Relaxed structures: AgSbS2

Films of AgSbS2 were cut with (010) or (100) faces. Each has the bulk's composition, and bare surfaces. Indices refer to the conventional cell of the ordered crystal (Pnma). The in-plane lattice was held at the bulk's, and all atoms relaxed.

The (010) surface of AgSbS2 (Pnma), 9.6 Å film, relaxed in HSE06:
40
Lattice="15.6964 0 0 0 6.3106 0 0 0 20.7046" pbc="T T F"
S 6.529 0.984 6.211
S 1.319 4.14 6.211
S 10.348 2.16 6.542
S 13.197 5.315 6.542
Sb 0.858 1.849 6.585
Sb 6.99 5.005 6.585
Ag 12.528 1.289 7.312
Ag 11.016 4.444 7.312
Sb 8.562 1.737 8.062
Sb 14.982 4.892 8.062
Ag 5.064 1.724 8.176
S 14.703 2.395 8.172
Ag 2.784 4.88 8.176
S 8.842 5.55 8.172
S 2.555 1.178 8.318
S 5.293 4.333 8.318
Ag 11.785 0.13 10.352
S 6.229 0.904 10.352
Sb 1.086 1.746 10.352
S 10.017 1.694 10.352
Ag 11.76 3.285 10.352
S 1.619 4.06 10.352
S 13.527 4.85 10.352
Sb 6.762 4.902 10.352
S 2.555 1.178 12.387
S 5.293 4.333 12.387
Ag 5.064 1.724 12.529
S 14.703 2.395 12.532
Ag 2.784 4.88 12.529
S 8.842 5.55 12.532
Sb 8.562 1.737 12.642
Sb 14.982 4.892 12.642
Ag 12.528 1.289 13.392
Ag 11.016 4.444 13.392
Sb 0.858 1.849 14.12
Sb 6.99 5.005 14.12
S 10.348 2.16 14.163
S 13.197 5.315 14.163
S 6.529 0.984 14.494
S 1.319 4.14 14.494

The (010) surface of AgSbS2 (Pnma), 9.6 Å film, relaxed in PBEsol:
40
Lattice="15.237 0 0 0 6.1788 0 0 0 20.7046" pbc="T T F"
S 6.365 0.914 6.215
S 1.253 4.003 6.215
Sb 0.726 1.699 6.638
Sb 6.893 4.789 6.638
S 10.092 2.254 6.684
S 12.763 5.344 6.684
Ag 12.098 1.338 7.727
Ag 10.758 4.427 7.727
Sb 8.199 1.804 8.104
Sb 14.656 4.894 8.104
Ag 4.934 1.6 8.158
Ag 2.685 4.69 8.158
S 2.515 1.047 8.263
S 5.103 4.137 8.263
S 14.265 2.378 8.375
S 8.591 5.467 8.375
Ag 11.327 0.134 10.352
S 5.947 0.848 10.352
Sb 1.017 1.611 10.352
S 9.676 1.797 10.352
Ag 11.528 3.223 10.352
S 1.671 3.937 10.352
Sb 6.602 4.701 10.352
S 13.18 4.887 10.352
S 14.265 2.378 12.33
S 8.591 5.467 12.33
S 2.515 1.047 12.442
S 5.103 4.137 12.442
Ag 4.934 1.6 12.547
Ag 2.685 4.69 12.547
Sb 8.199 1.804 12.601
Sb 14.656 4.894 12.601
Ag 12.098 1.338 12.977
Ag 10.758 4.427 12.977
S 10.092 2.254 14.02
S 12.763 5.344 14.02
Sb 0.726 1.699 14.067
Sb 6.893 4.789 14.067
S 6.365 0.914 14.49
S 1.253 4.003 14.49

The (010) surface of AgSbS2 (Pnma), 9.6 Å film, relaxed in r2SCAN:
40
Lattice="15.6476 0 0 0 6.2869 0 0 0 20.7046" pbc="T T F"
S 6.536 0.951 6.188
S 1.288 4.095 6.188
Sb 0.793 1.801 6.577
S 10.351 2.212 6.633
Sb 7.031 4.944 6.577
S 13.121 5.356 6.633
Ag 12.451 1.322 7.59
Ag 11.021 4.465 7.59
Ag 5.037 1.673 8.129
Sb 8.499 1.765 8.075
Ag 2.787 4.817 8.129
Sb 14.973 4.909 8.075
S 2.559 1.122 8.241
S 5.265 4.266 8.241
S 14.663 2.395 8.27
S 8.808 5.538 8.27
Ag 11.712 0.167 10.352
S 6.076 0.866 10.352
Sb 1.128 1.708 10.352
S 9.969 1.768 10.352
Ag 11.76 3.31 10.352
S 1.748 4.01 10.352
Sb 6.695 4.851 10.352
S 13.502 4.911 10.352
S 14.663 2.395 12.435
S 8.808 5.538 12.435
S 2.559 1.122 12.464
S 5.265 4.266 12.464
Ag 5.037 1.673 12.576
Sb 8.499 1.765 12.63
Ag 2.787 4.817 12.576
Sb 14.973 4.909 12.63
Ag 12.451 1.322 13.114
Ag 11.021 4.465 13.114
Sb 0.793 1.801 14.128
S 10.351 2.212 14.072
Sb 7.031 4.944 14.128
S 13.121 5.356 14.072
S 6.536 0.951 14.516
S 1.288 4.095 14.516

The (100) surface of AgSbS2 (Pnma), 12.3 Å film, relaxed in HSE06:
32
Lattice="3.8873 0 0 0 15.6964 0 0 0 23.6839" pbc="T T F"
S 2.915 2.582 6.466
S 0.972 6.83 6.462
Sb 0.972 1.02 7.006
S 0.972 10.026 7.291
Ag 2.915 4.935 7.357
Sb 2.915 8.217 7.588
Ag 0.972 12.48 7.562
S 2.915 14.174 7.772
S 0.972 1.217 9.42
S 2.915 5.181 9.902
Ag 0.972 10.552 9.858
Sb 2.915 14.629 10.13
Sb 0.972 6.83 10.323
Ag 2.915 2.643 10.4
S 0.972 13.004 10.715
S 2.915 9.102 10.957
S 0.972 6.594 12.727
S 2.915 2.693 12.969
Ag 0.972 13.054 13.284
Sb 2.915 8.866 13.361
Sb 0.972 1.067 13.554
Ag 2.915 5.144 13.826
S 0.972 10.516 13.782
S 2.915 14.48 14.264
S 0.972 1.522 15.912
Ag 2.915 3.216 16.122
Sb 0.972 7.48 16.096
Ag 0.972 10.762 16.327
S 2.915 5.67 16.393
Sb 2.915 14.677 16.678
S 2.915 8.867 17.222
S 0.972 13.114 17.217

The (100) surface of AgSbS2 (Pnma), 12.3 Å film, relaxed in PBEsol:
32
Lattice="3.8516 0 0 0 15.237 0 0 0 23.6839" pbc="T T F"
S 2.889 2.507 6.522
S 0.963 6.496 6.522
Sb 0.963 0.912 7.064
Ag 2.889 4.782 7.437
S 0.963 9.773 7.356
Sb 2.889 7.926 7.655
Ag 0.963 12.157 7.733
S 2.889 13.801 7.861
S 0.963 1.176 9.519
S 2.889 4.986 9.914
Ag 0.963 10.223 9.864
Sb 0.963 6.684 10.294
Sb 2.889 14.283 10.263
Ag 2.889 2.553 10.43
S 0.963 12.588 10.766
S 2.889 8.846 10.943
S 0.963 6.391 12.741
S 2.889 2.649 12.918
Ag 0.963 12.684 13.254
Sb 0.963 0.955 13.421
Sb 2.889 8.553 13.39
Ag 2.889 5.014 13.82
S 0.963 10.251 13.77
S 2.889 14.061 14.165
S 0.963 1.436 15.823
Ag 2.889 3.08 15.951
Sb 0.963 7.311 16.029
Ag 0.963 10.455 16.247
S 2.889 5.464 16.328
Sb 2.889 14.325 16.62
S 2.889 8.741 17.162
S 0.963 12.73 17.162

The (100) surface of AgSbS2 (Pnma), 12.3 Å film, relaxed in r2SCAN:
32
Lattice="3.8867 0 0 0 15.6476 0 0 0 23.6839" pbc="T T F"
S 0.972 6.731 6.434
S 2.915 2.596 6.459
Sb 0.972 1.018 7.002
S 0.972 9.994 7.257
Ag 2.915 4.919 7.383
Sb 2.915 8.159 7.548
Ag 0.972 12.416 7.614
S 2.915 14.104 7.792
S 0.972 1.227 9.43
Ag 0.972 10.525 9.821
S 2.915 5.135 9.911
Sb 2.915 14.585 10.158
Sb 0.972 6.804 10.333
Ag 2.915 2.631 10.39
S 0.972 12.937 10.743
S 2.915 9.102 10.937
S 0.972 6.546 12.747
S 2.915 2.71 12.941
Ag 0.972 13.017 13.294
Sb 2.915 8.843 13.351
Sb 0.972 1.063 13.526
S 0.972 10.512 13.773
Ag 2.915 5.123 13.863
S 2.915 14.421 14.254
S 0.972 1.544 15.891
Ag 2.915 3.231 16.07
Sb 0.972 7.489 16.136
Ag 0.972 10.729 16.3
S 2.915 5.654 16.427
Sb 2.915 14.63 16.682
S 2.915 8.917 17.25
S 0.972 13.052 17.225
